Relaxed structures: PtCu3

The amount of Zn in PtCu3 was varied, by putting it in place of one Cu atom (site 2 of 4) in cells of 32 and 8 atoms. In each cell the atoms and the lattice relaxed.

PtCu3 (R-3m), relaxed in r2SCAN+D3(BJ):
{"group": "R-3m", "cell": {"a": 2.642, "c": 49.491}, "sites": [["Cu", "3a", 0, 0, 0], ["Cu", "3b", 0, 0, 0.5], ["Cu", "6c", 0, 0, 0.1268], ["Cu", "6c", 0, 0, 0.2461], ["Pt", "6c", 0, 0, 0.3768]]}

Zn substituting for Cu (site 2 of 4) in PtCu3 (R-3m), 4.17% Zn, relaxed in r2SCAN:
{"group": "R3m", "cell": {"a": 5.321, "c": 49.958}, "sites": [["Cu", "3a", 0, 0, 0.2464], ["Cu", "3a", 0, 0, 0.5002], ["Cu", "3a", 0, 0, 0.7535], ["Cu", "3a", 0, 0, 0.8737], ["Cu", "3a", 0, 0, 0.9999], ["Cu", "9b", 0, 0.5, 0.8735], ["Cu", "9b", 0.0004, 0.5002, 0.2464], ["Cu", "9b", 0.0021, 0.5011, 0.5004], ["Cu", "9b", 0.1667, 0.3333, 0.46], ["Cu", "9b", 0.1668, 0.3336, 0.3332], ["Cu", "9b", 0.1675, 0.3351, 0.0866], ["Pt", "3a", 0, 0, 0.3764], ["Pt", "3a", 0, 0, 0.6233], ["Pt", "9b", 0.0001, 0.5001, 0.3765], ["Pt", "9b", 0.1667, 0.3333, 0.9566], ["Zn", "3a", 0, 0, 0.1267]]}

Zn substituting for Cu (site 2 of 4) in PtCu3 (R-3m), 4.17% Zn, relaxed in PBEsol:
{"group": "R3m", "cell": {"a": 5.295, "c": 49.757}, "sites": [["Cu", "3a", 0, 0, 0.0002], ["Cu", "3a", 0, 0, 0.2534], ["Cu", "3a", 0, 0, 0.3737], ["Cu", "3a", 0, 0, 0.4999], ["Cu", "3a", 0, 0, 0.7465], ["Cu", "9b", 0, 0.5, 0.3735], ["Cu", "9b", 0.0004, 0.5002, 0.7465], ["Cu", "9b", 0.0021, 0.5011, 0.0004], ["Cu", "9b", 0.1667, 0.3333, 0.96], ["Cu", "9b", 0.1668, 0.3336, 0.8332], ["Cu", "9b", 0.1675, 0.3351, 0.5866], ["Pt", "3a", 0, 0, 0.1233], ["Pt", "3a", 0, 0, 0.8764], ["Pt", "9b", 0.0001, 0.5001, 0.8765], ["Pt", "9b", 0.1667, 0.3333, 0.4566], ["Zn", "3a", 0, 0, 0.6266]]}

Zn substituting for Cu (site 2 of 4) in PtCu3 (R-3m), 4.17% Zn, relaxed in r2SCAN+D3(BJ):
{"group": "R3m", "cell": {"a": 5.288, "c": 49.589}, "sites": [["Cu", "3a", 0, 0, 0.0001], ["Cu", "3a", 0, 0, 0.1264], ["Cu", "3a", 0, 0, 0.2464], ["Cu", "3a", 0, 0, 0.4998], ["Cu", "3a", 0, 0, 0.7537], ["Cu", "9b", 0, 0.5, 0.1265], ["Cu", "9b", 0.0003, 0.5001, 0.0001], ["Cu", "9b", 0.0017, 0.5008, 0.2465], ["Cu", "9b", 0.1667, 0.3333, 0.2066], ["Cu", "9b", 0.1668, 0.3337, 0.087], ["Cu", "9b", 0.1677, 0.3353, 0.833], ["Pt", "3a", 0, 0, 0.3768], ["Pt", "3a", 0, 0, 0.6235], ["Pt", "9b", 0, 0.5, 0.3768], ["Pt", "9b", 0.1667, 0.3334, 0.9567], ["Zn", "3a", 0, 0, 0.8733]]}

Zn substituting for Cu (site 2 of 4) in PtCu3 (R-3m), 16.7% Zn, relaxed in r2SCAN:
8
Lattice="-1.3389 2.319 0 1.3389 2.319 0 -1.3389 -0.773 -16.6567" pbc="T T T"
Pt -1.339 0.773 -14.529
Cu -1.339 2.319 -12.361
Zn 0 1.546 -10.324
Cu 0 3.092 -8.27
Cu -1.339 2.319 -6.292
Cu 0 1.546 -4.331
Pt 0 3.092 -2.171
Cu -1.339 2.319 -0.021

Zn substituting for Cu (site 2 of 4) in PtCu3 (R-3m), 16.7% Zn, relaxed in PBEsol:
8
Lattice="-1.3319 2.3069 0 1.3319 2.3069 0 -1.3319 -0.769 -16.5968" pbc="T T T"
Pt -1.332 0.769 -14.477
Cu -1.332 2.307 -12.319
Zn 0 1.538 -10.288
Cu 0 3.076 -8.243
Cu -1.332 2.307 -6.269
Cu 0 1.538 -4.311
Pt 0 3.076 -2.162
Cu -1.332 2.307 -0.021

Zn substituting for Cu (site 2 of 4) in PtCu3 (R-3m), 16.7% Zn, relaxed in r2SCAN+D3(BJ):
8
Lattice="-1.33 2.3037 0 1.33 2.3037 0 -1.33 -0.7679 -16.5492" pbc="T T T"
Pt -1.33 0.768 -14.431
Cu -1.33 2.304 -12.273
Zn 0 1.536 -10.254
Cu 0 3.072 -8.219
Cu -1.33 2.304 -6.256
Cu 0 1.536 -4.309
Pt 0 3.072 -2.16
Cu -1.33 2.304 -0.021
